Crystal record: Hf3ZrRu4Sb4 (P-43m)

Hf3ZrRu4Sb4 was built from HfRuSb (F-43m) by replacing 25% of the Hf by Zr in an ordered pattern.

We optimised the atoms and lattice with plane-wave r2SCAN in our DFT code, keeping the symmetry. For comparison we relaxed it with PBEsol (our DFT code), the machine-learned potential PET-MAD-S 1.6 and LDA (VASP).

Computing times, on virtual CPUs of a shared AMD EPYC server
Method | k-points | One run
r2SCAN (our DFT code) | 5×5×5 | 50 s on 1 CPU
PBEsol (our DFT code) | 5×5×5 | 34 s on 1 CPU
LDA (VASP) | 5×5×5 | not given
r2SCAN+SOC (our DFT code) | 5×5×5 | 1.8 min on 2 CPUs
PET-MAD-S 1.6 | n/a | under 1 s on 1 CPU
One run is the wall time to compute the 12-atom cell from scratch, at fixed geometry with those k-points, plus any analysis of its bands, orbitals and charges, which differs between methods.

The density of states is a broadened average over interpolated bands, and can be 20% or more from the value at the Fermi level itself.

data_Hf3ZrRu4Sb4
_symmetry_space_group_name_H-M 'P-43m'
_symmetry_Int_Tables_number 215
_cell_length_a 6.292
_cell_length_b 6.292
_cell_length_c 6.292
_cell_angle_alpha 90
_cell_angle_beta 90
_cell_angle_gamma 90
loop_
_atom_site_label
_atom_site_fract_x
_atom_site_fract_y
_atom_site_fract_z
Ru1 0.2511 0.2511 0.7489
Sb1 0.5 0.5 0.5
Sb2 0 0 0.5
Zr1 0 0 0
Hf1 0 0.5 0.5

Property | r2SCAN | PBEsol | PET-MAD-S 1.6 | LDA
Formation energy (eV/atom) | −0.619 | −0.526 | −0.610 | −0.550
Volume per atom (Å³) | 20.76 | 20.38 | 20.85 | 19.99
Bulk modulus (GPa) | n/a | 154 | 120 | n/a
Density of states within 0.4 eV of E_F (states/eV per atom) | 1.01 | 1.04 | n/a | 1.03
Shear modulus (GPa) | n/a | 51 | 36 | n/a
Debye temperature from elasticity (K) | n/a | 274 | 231 | n/a

It has no band gap in r2SCAN, and the states at the Fermi level are mainly Ru d, Hf d and Sb p.

At 0 K, r2SCAN finds no imaginary vibration at the zone centre.